Relaxed structures: PdNi3Si4

In PdNi3Si4, a fraction x of the Ni atoms was replaced by Ir. Every composition used one cell of 16 atoms with 6 of these sites, and the atoms and the lattice relaxed.

PdIr3Si4 (Pm), relaxed in PBEsol:
{"group": "Pm", "cell": {"a": 5.468, "b": 3.386, "c": 6.143, "beta": 90.51}, "sites": [["Ir", "1a", 0.4981, 0, 0.2961], ["Ir", "1a", 0.9975, 0, 0.2021], ["Ir", "1b", 0.001, 0.5, 0.7994], ["Pd", "1b", 0.5014, 0.5, 0.699], ["Si", "1a", 0.31, 0, 0.9312], ["Si", "1a", 0.8288, 0, 0.5677], ["Si", "1b", 0.1763, 0.5, 0.4276], ["Si", "1b", 0.687, 0.5, 0.0769]]}
